Computed properties of Pt5Ni3 (I-4m2)

Pt5Ni3 was modelled from Co5Ni3 (I-4m2) by replacing Co by Pt.

The geometry is from PBEsol (our DFT code, 420 eV cutoff) under symmetry constraints. Single-point runs followed with the hybrid HSE06 (our DFT code) and r2SCAN-L (VASP). Values from the machine-learned potential MACE-MPA-0 follow a separate relaxation.

Computing times, on virtual CPUs of a shared AMD EPYC server
Method | k-points | One run
PBEsol (our DFT code) | 10×10×10 | 1.7 min on 2 CPUs
r2SCAN-L (VASP) | 10×10×10 | not given
r2SCAN (our DFT code) | 10×10×10 | 96 s on 2 CPUs
HSE06 (our DFT code) | 8×8×8 | 2.7 min on 16 CPUs
HSEsol (our DFT code) | 8×8×8 | 1.8 min on 16 CPUs
MACE-MPA-0 | n/a | under 1 s on 1 CPU
PBEsol+DMFT (w2dynamics) | 10×10×10 | not given
One run is the wall time to compute the 8-atom cell from scratch, at fixed geometry with those k-points, plus any analysis of its bands, orbitals and charges, which differs between methods. DMFT's k-points and times are for primitive cells, which can have fewer atoms, and one run covers its bands and all the iterations of its loop.

HSE06 tends to make a metal's bands too wide and its moments too large, so a GGA is often nearer to measurement. r2SCAN-L is an orbital-free form of r2SCAN, which takes the density's Laplacian in place of the kinetic energy density. The density of states is a broadened average over interpolated bands, and can be 20% or more from the value at the Fermi level itself. Bulk Pt5Ni3 was computed with parallel spins. At its relaxed geometry under PBEsol, the lower of two antiparallel starts ends within 15 meV per magnetic atom, so the true order is left open.

data_Pt5Ni3
_symmetry_space_group_name_H-M 'I-4m2'
_symmetry_Int_Tables_number 119
_cell_length_a 3.765
_cell_length_b 3.765
_cell_length_c 15.184
_cell_angle_alpha 90
_cell_angle_beta 90
_cell_angle_gamma 90
loop_
_atom_site_label
_atom_site_fract_x
_atom_site_fract_y
_atom_site_fract_z
Pt1 0 0 0
Pt2 0 0 0.2487
Pt3 0 0.5 0.1215
Ni1 0 0 0.5
Ni2 0.5 0 0.1208

At 0 K, MACE-MPA-0 finds no imaginary vibration in a supercell of 32 atoms.

Property | Method and value
Formation energy (eV/atom) | PBEsol gives −0.055, MACE-MPA-0 gives −0.063
Spin moment per atom (μB) | PBEsol gives 0.36, HSE06 gives 0.61, r2SCAN-L gives 0.43
Volume per atom (Å³) | PBEsol gives 13.45, MACE-MPA-0 gives 14.10
Bulk modulus (GPa) | MACE-MPA-0 gives 232
Density of states at E_F (states/eV per atom) | PBEsol gives 1.65, HSE06 gives 0.51, r2SCAN-L gives 1.47

It has no band gap in PBEsol, and the states at the Fermi level are mainly Ni d and Pt d. It has none in HSE06 or HSEsol either. Dynamical mean-field theory (PBEsol+DMFT in w2dynamics; U = 8.5 eV and J = 0.93 eV on Ni d) describes the paramagnet at 600 K. Such results depend on U and J. The paramagnet is a Fermi liquid. It has a mass enhancement of 1.7 and no large unscreened d moment.